SrHOI (P63mc)

This crystal was modelled from SrHOCl (P63mc) by replacing Cl by I.

Our DFT code relaxed the cell in r2SCAN, with our DFT code's soft PAW datasets, plane waves to 500 eV, Gaussian smearing of 0.02 eV. That geometry also served for the hybrid HSE06 (VASP). A copy was also relaxed with PBEsol (our DFT code) and the machine-learned potential SevenNet-0.

Computing times, on virtual CPUs of a shared AMD EPYC server
Method | k-points | One run
r2SCAN (our DFT code) | 7×7×2 | 37 s on 1 CPU
PBEsol (our DFT code) | 7×7×2 | 24 s on 1 CPU
r2SCAN+D3(BJ) (our DFT code) | 7×7×2 | 57 s on 1 CPU
SCAN+rVV10 (VASP) | 7×7×2 | not given
HSE06 (VASP) | 4×4×1 | not given
DD-r2SCANH (VASP) | 4×4×1 | not given
HSE06+BSE (VASP) | 7×7×3 | not given
SevenNet-0 | n/a | under 1 s on 1 CPU
One run is the wall time to compute the 8-atom cell from scratch, at fixed geometry with those k-points, plus any analysis of its bands, orbitals and charges, which differs between methods. One run of DD-r2SCANH (VASP) leaves out the run for its permittivity. The time of a method with +BSE in its name includes its semilocal bands and screening, but not the run whose gap it borrows.

Spin-orbit coupling is left out of the properties listed below, though the crystal holds I. The formation energy's elemental references include the I2 molecule.

Property | r2SCAN | HSE06 | PBEsol | SevenNet-0
Band gap (eV) | 4.15 | 4.64 | 3.50 | n/a
Formation energy (eV/atom) | −2.077 | n/a | −1.963 | −1.939
Volume per atom (Å³) | 22.80 | n/a | 21.88 | 23.46
Mean static permittivity | 6.8 | n/a | 7.5 | n/a
Bulk modulus (GPa) | n/a | n/a | 34 | 31
Harmonic-mean electron mass (m_e) | 0.361 | n/a | 0.321 | n/a
Harmonic-mean hole mass (m_e) | 0.89 | n/a | 0.80 | n/a

In r2SCAN the gap is direct; the valence edge is mainly I p. The hybrid DD-r2SCANH in the program VASP disagrees on the band gap, giving 5.95 eV. Excitons were added by the Bethe-Salpeter equation (HSE06+BSE, in VASP), on PBEsol bands moved rigidly to the gap of HSE06. The equation's k-mesh and limited bands can put its refractive index 5% off, or 10% near the absorption edge. HSE06's gap is often 1 to 3 eV too narrow in a wide-gap crystal, and about 1 eV in a thin film, which puts the excitons too low by as much, and an index up to 15% too high. In HSE06+BSE, the mean refractive index at 589 nm is 2.02.

At 0 K, r2SCAN finds no imaginary vibration at the zone centre.

The crystal is hexagonal (P63mc). Its primitive cell in POSCAR format:
SrHOI
1.0
4.2771 0 0
-2.1386 3.7041 0
0 0 11.5116
H O I Sr
2 2 2 2
Direct
0 0 0.1494
0 0 0.6494
0 0 0.0653
0 0 0.5653
0.3333 0.6667 0.3133
0.6667 0.3333 0.8133
0.3333 0.6667 0.0146
0.6667 0.3333 0.5146

Sr has 4 I at 3.39 to 3.44 and 3 O at 2.54 Å; H has 3 I at 3.11 and 1 O at 0.97 Å.